Relaxed structures: Zr2Sn

The crystal structure of Zr2Sn was changed from I4/mcm to I4/mmm, Pnma or P63/mmc. The composition was held, and the atoms and the lattice relaxed within each structure's symmetry.

Zr2Sn (I4/mcm), relaxed in LDA (SIESTA):
{"group": "I4/mcm", "cell": {"a": 6.787, "c": 5.674}, "sites": [["Sn", "4a", 0, 0, 0.25], ["Zr", "8h", 0.1486, 0.3514, 0]]}

Zr2Sn (I4/mmm), relaxed in PBEsol (VASP):
{"group": "I4/mmm", "cell": {"a": 4.068, "c": 16.041}, "sites": [["Sn", "4e", 0, 0, 0.3606], ["Zr", "4c", 0, 0.5, 0], ["Zr", "4e", 0, 0, 0.1784]]}

Zr2Sn (I4/mmm), relaxed in OFR2 (VASP):
{"group": "I4/mmm", "cell": {"a": 4.089, "c": 16.046}, "sites": [["Sn", "4e", 0, 0, 0.3601], ["Zr", "4c", 0, 0.5, 0], ["Zr", "4e", 0, 0, 0.1776]]}

Zr2Sn (I4/mmm), relaxed in LDA (SIESTA):
{"group": "I4/mmm", "cell": {"a": 4.042, "c": 15.933}, "sites": [["Sn", "4e", 0, 0, 0.36], ["Zr", "4c", 0, 0.5, 0], ["Zr", "4e", 0, 0, 0.178]]}

Zr2Sn (Pnma), relaxed in PBEsol (VASP):
{"group": "Pnma", "cell": {"a": 5.92, "b": 4.811, "c": 9.119}, "sites": [["Sn", "4c", 0.1722, 0.25, 0.1346], ["Zr", "4c", 0.1124, 0.25, 0.804], ["Zr", "4c", 0.1511, 0.25, 0.4647]]}

Zr2Sn (Pnma), relaxed in OFR2 (VASP):
{"group": "Pnma", "cell": {"a": 5.949, "b": 4.816, "c": 9.161}, "sites": [["Sn", "4c", 0.1721, 0.25, 0.1338], ["Zr", "4c", 0.1116, 0.25, 0.8036], ["Zr", "4c", 0.1506, 0.25, 0.4637]]}

Zr2Sn (Pnma), relaxed in LDA (SIESTA):
{"group": "Pnma", "cell": {"a": 5.892, "b": 4.777, "c": 9.06}, "sites": [["Sn", "4c", 0.1711, 0.25, 0.1339], ["Zr", "4c", 0.1134, 0.25, 0.8034], ["Zr", "4c", 0.15, 0.25, 0.4641]]}

Zr2Sn (P63/mmc), relaxed in OFR2 (VASP):
{"group": "P6_3/mmc", "cell": {"a": 5.029, "c": 5.931}, "sites": [["Sn", "2d", "1/3", "2/3", 0.75], ["Zr", "2a", 0, 0, 0], ["Zr", "2c", "1/3", "2/3", 0.25]]}

Zr2Sn (P63/mmc), relaxed in LDA (SIESTA):
{"group": "P6_3/mmc", "cell": {"a": 4.988, "c": 5.861}, "sites": [["Sn", "2d", "1/3", "2/3", 0.75], ["Zr", "2a", 0, 0, 0], ["Zr", "2c", "1/3", "2/3", 0.25]]}
